Orthorhombic Ag2FeAlF7 from first principles

The starting structure is that of Na2MgAlF7 (Imma), with Mg replaced by Fe, and Na replaced by Ag.

VASP relaxed the atoms and the lattice in PBE+U, with PBE PAW potentials (F, Al, Fe_pv, Ag), a 520 eV cutoff, Gaussian smearing of 0.05 eV, U = 5.3 eV on Fe d and 4×4×4 k-points along the computed cell's own vectors. r2SCAN was run once at that geometry, with no U, from the same starting spins. The spins are collinear and spin–orbit coupling is left out, so no moment has an orbital part. An atom's moment is the part within a sphere round it, so the atoms' moments needn't add up to the cell's. In a test, such moments on V to Ni lay typically 0.2 to 0.4 μB from measured ordered moments. In a test, a search of spin orders like the one below ended with antiparallel spins for three in four known antiferromagnets, and with parallel ones for seven in eight ferromagnets.

Computing times, on virtual CPUs of a shared Intel Xeon server
Method | k-points | Work | Runs | Total CPU time
PBE+U (VASP) | 4×4×4 | 1 cell of 22 atoms, relaxed | 6 | 22 h
r2SCAN (VASP) | 4×4×4 | 1 cell of 22 atoms, fixed geometry | 1 | 2.5 h
A total includes any relaxation, mostly from another method's geometry, and further runs for band edges, spin states, other properties or references, whose cells and meshes can differ.

The PBE+U formation energy is against the pure elements, each relaxed by the same method but with no U on Fe. It includes the fitted corrections of Wang et al. (2021) that the Materials Project uses: −0.462 eV for each F and −2.256 eV for each Fe. In a test on known compounds, such values lay typically 0.05 eV per atom from measured enthalpies, and over 0.18 in one case of ten. It doesn't show whether the crystal is stable against other compounds.

Property | Method and value
Net spin moment of the 22-atom cell | PBE+U gives 0.00 μB, r2SCAN gives 0.00 μB
Formation energy | PBE+U gives −2.569 eV/atom
Volume | PBE+U gives 13.54 Å³ per atom

In PBE+U the state given has antiparallel spins that cancel, and a gap at the computed k-points. Its spins started with sizes of 5 μB on Fe. The crystal was first relaxed from a start with parallel spins, and one other pattern of signs was then tried at that geometry. That lay 2 meV per atom of Fe below the first state, so it was relaxed in its turn and is the one given. The first had parallel spins, with a net moment of 8.00 μB for this cell. So small a difference leaves the true order open. The relaxation kept the symmetry of the atoms and their starting spins. Any distortions of under 0.02 Å were then averaged out.

The crystal is orthorhombic (Imma). Its 22-atom cell in POSCAR format:
Ag2FeAlF7
1.0
-3.6663 5.2291 3.8836
3.6663 -5.2291 3.8836
3.6663 5.2291 -3.8836
F Al Fe Ag
14 2 2 4
Direct
0.3707 0.1207 0.25
0.6293 0.8793 0.75
0.1191 0.708 0.4111
0.8809 0.292 0.5889
0.7968 0.708 0.0889
0.2032 0.292 0.9111
0.8177 0.6031 0.5721
0.1823 0.7544 0.7854
0.5311 0.6031 0.2854
0.4689 0.7544 0.0721
0.4689 0.3969 0.7146
0.5311 0.2456 0.9279
0.1823 0.3969 0.4279
0.8177 0.2456 0.2146
0 0.5 0.5
0.5 0.5 0
0.5 0.5 0.5
0.5 0 0
0 0 0.5
0 0.5 0
0.5 0 0.5
0 0 0

Spin moments in μB, in the same order of atoms:
PBE+U: 0.00 0.00 0.00 0.00 0.00 0.00 0.02 −0.02 0.02 −0.02 0.02 −0.02 0.02 −0.02 0.00 0.00 3.79 −3.79 0.00 0.00 0.00 0.00
r2SCAN: 0.00 0.00 0.00 0.00 0.00 0.00 0.03 −0.03 0.03 −0.03 0.03 −0.03 0.03 −0.03 0.00 0.00 3.74 −3.74 0.00 0.00 0.00 0.00